Relaxed structures: PbGeCSi

Films of PbGeCSi with (11-20) faces were cut to different thicknesses. Each has the bulk's composition, and bare surfaces. Indices refer to the conventional cell of the ordered crystal (P3m1). The in-plane lattice was held at the bulk's, and all atoms relaxed.

PbGeCSi (P3m1), relaxed in PBEsol (VASP):
{"group": "P3m1", "cell": {"a": 3.794, "c": 6.304}, "sites": [["C", "1a", 0, 0, 0.3404], ["Ge", "1c", "2/3", "1/3", 0.8994], ["Pb", "1c", "2/3", "1/3", 0.4694], ["Si", "1a", 0, 0, 0.0408]]}

The (11-20) surface of PbGeCSi (P3m1), 3.8 Å film, relaxed in PBEsol (VASP):
8
Lattice="6.3039 0 0 0 6.5712 0 0 0 14.8971" pbc="T T F"
Ge 0.643 0.958 5.974
Pb 3.132 0.86 6.93
C 4.334 5.624 6.94
Si 6.074 5.7 7.23
Si 6.074 2.415 7.667
C 4.334 2.338 7.957
Pb 3.132 4.146 7.967
Ge 0.643 4.244 8.923

The (11-20) surface of PbGeCSi (P3m1), 5.7 Å film, relaxed in PBEsol (VASP):
12
Lattice="6.3039 0 0 0 6.5712 0 0 0 16.7941" pbc="T T F"
Ge 0.471 1.344 6.065
Pb 3.187 0.884 6.65
C 4.304 5.539 6.669
Si 6.06 5.709 6.771
Si 6.103 1.916 8.397
C 4.232 2.091 8.397
Ge 0.719 4.188 8.397
Pb 3.453 4.28 8.397
Si 6.06 5.709 10.023
Pb 3.187 0.884 10.144
C 4.304 5.539 10.125
Ge 0.471 1.344 10.729

The (11-20) surface of PbGeCSi (P3m1), 7.6 Å film, relaxed in PBEsol (VASP):
16
Lattice="6.3039 0 0 0 6.5712 0 0 0 18.6912" pbc="T T F"
Ge 0.481 1.278 5.913
Pb 3.081 0.906 6.75
C 4.317 5.657 6.926
Si 6.076 5.795 6.944
Si 6.092 2.008 8.178
C 4.22 2.128 8.299
Pb 3.416 4.278 8.449
Ge 0.684 4.236 8.513
Ge 0.684 0.95 10.178
Pb 3.416 0.992 10.243
C 4.22 5.413 10.392
Si 6.092 5.293 10.513
Si 6.076 2.509 11.747
C 4.317 2.371 11.765
Pb 3.081 4.192 11.941
Ge 0.481 4.563 12.778
